CaNi4C (P6/mmm)

The starting structure is that of CaNi4B (P6/mmm), with B replaced by C.

Method
VASP relaxed the atoms and the lattice in PBE, with PBE PAW potentials (C, Ca_pv, Ni_pv), a 520 eV cutoff, Gaussian smearing of 0.1 eV and 6×6×4 k-points along the computed cell's own vectors. The spins are collinear and spin–orbit coupling is left out, so no moment has an orbital part. An atom's moment is the part within a sphere round it, so the atoms' moments needn't add up to the cell's.

Computing times, on virtual CPUs of a shared Intel Xeon server
Method | k-points | Work | Runs | Total CPU time
PBE (VASP) | 6×6×4 | 1 cell of 12 atoms, relaxed | 7 | 8.9 h
A total includes any relaxation, mostly from another method's geometry, and further runs for band edges, spin states, other properties or references, whose cells and meshes can differ.

The PBE formation energy is against the pure elements, each relaxed by the same method, and has no fitted corrections. In a test on known compounds, such values lay typically 0.05 eV per atom from measured enthalpies, and over 0.18 in one case of ten. It doesn't show whether the crystal is stable against other compounds.

Structure
The crystal is hexagonal, P6/mmm (No. 191), with a = 5.043 Å, c = 6.679 Å. These and the sites are of the conventional cell, and the computed one has 12 atoms.

Element | Site | Position | Spin moment in PBE (μB)
C | 2c | 1/3, 2/3, 0 | 0.00
Ca | 1b | 0, 0, 1/2 | 0.00
Ca | 1a | 0, 0, 0 | 0.00
Ni | 6i | 0, 1/2, 0.1945 | 0.00
Ni | 2d | 1/3, 2/3, 1/2 | 0.00

Results
Property | Method and value
Net spin moment of the 12-atom cell | PBE gives 0.00 μB
Formation energy | PBE gives −0.128 eV/atom
Volume | PBE gives 12.26 Å³ per atom

In PBE the state given has no atom with a moment of 0.1 μB or more, and no gap or one of under 0.1 eV. Its spins started with sizes of 1.5 μB on Ni. The crystal was first relaxed from a start with parallel spins, and two other patterns of signs were then tried at that geometry. Both ended with much the same moments as the first. An order that wasn't tried may lie lower. The relaxation kept the symmetry of the atoms and their starting spins. Any distortions of under 0.02 Å were then averaged out.